Relaxed structures: MgZnO2

The amount of Fe in MgZnO2 was varied, by putting it in place of one Zn atom (site 2 of 4) in cells of 32 and 16 atoms. In each cell the atoms and the lattice relaxed.

Fe substituting for Zn (site 2 of 4) in MgZnO2 (Cm), 12.5% Fe, spin-polarized, relaxed in PBE (VASP):
32
Lattice="1.5014 3.315 -5.4948 -1.4933 3.3051 5.4911 10.8377 1.6683 -0.016" pbc="T T T"
O 9.905 4.992 -4.231
Zn 1.005 3.318 -3.662
O 6.849 4.966 -3.051
O 4.134 3.313 -2.819
Zn 8.808 4.979 -2.567
Mg 6.058 3.312 -2.3
O 1.123 3.318 -1.662
O 9.138 3.335 -1.466
O 9.115 6.63 -1.459
Mg 3.059 3.316 -1.145
Zn 0.263 1.663 -0.925
Zn 11.093 6.636 -0.945
O 6.163 3.318 -0.313
O 6.155 6.618 -0.312
O 3.346 1.66 -0.085
O 3.357 4.968 -0.077
Mg 8.082 3.335 0.236
Mg 8.071 6.637 0.242
Zn 5.29 1.662 0.438
Zn 5.299 4.964 0.458
O 0.368 1.653 1.08
O 0.367 4.969 1.075
O 8.418 4.99 1.287
Mg 2.302 1.653 1.61
Mg 2.299 4.966 1.61
Zn -0.472 3.311 1.832
O 5.379 4.952 2.474
O 2.629 3.31 2.673
Fe 7.345 4.965 2.971
Mg 4.55 3.3 3.196
O -0.377 3.305 3.834
Mg 1.56 3.306 4.352

Fe substituting for Zn (site 2 of 4) in MgZnO2 (Cm), 25% Fe, spin-polarized, relaxed in PBE (VASP) (doubtful):
16
Lattice="0 3.3141 0 1.5255 0 -5.4963 -10.8442 1.657 0.0671" pbc="T T T"
Mg -1.23 1.657 -5.243
Zn -4.026 3.314 -4.977
O -8.957 3.314 -4.371
O -0.889 3.314 -4.211
Mg -7.027 3.314 -3.826
Zn -9.787 1.657 -3.605
O -3.974 3.314 -2.954
O -6.708 1.657 -2.756
Fe -1.996 3.314 -2.566
Mg -4.789 1.657 -2.225
O -9.723 1.657 -1.603
O -1.741 1.657 -1.465
Mg -7.786 1.657 -1.079
Zn 0.244 1.657 -0.948
O -4.688 1.657 -0.239
O -7.492 3.314 -0.015

Fe substituting for Zn (site 2 of 4) in MgZnO2 (Cm), 25% Fe, spin-polarized, relaxed in r2SCAN (VASP):
16
Lattice="0 3.2787 0 1.5257 0 -5.4133 -10.7249 1.6394 0.0996" pbc="T T T"
Mg -1.164 1.639 -5.184
Zn -3.961 3.279 -4.863
O -8.834 3.279 -4.28
O -0.822 3.279 -4.164
Mg -6.932 3.279 -3.733
Zn -9.641 1.639 -3.519
O -3.972 3.279 -2.868
O -6.644 1.639 -2.676
Fe -1.993 3.279 -2.587
Mg -4.751 1.639 -2.143
O -9.617 1.639 -1.543
O -1.702 1.639 -1.467
Mg -7.71 1.639 -1.022
Zn 0.226 1.639 -0.951
O -4.629 1.639 -0.181
O -7.402 3.279 0.019
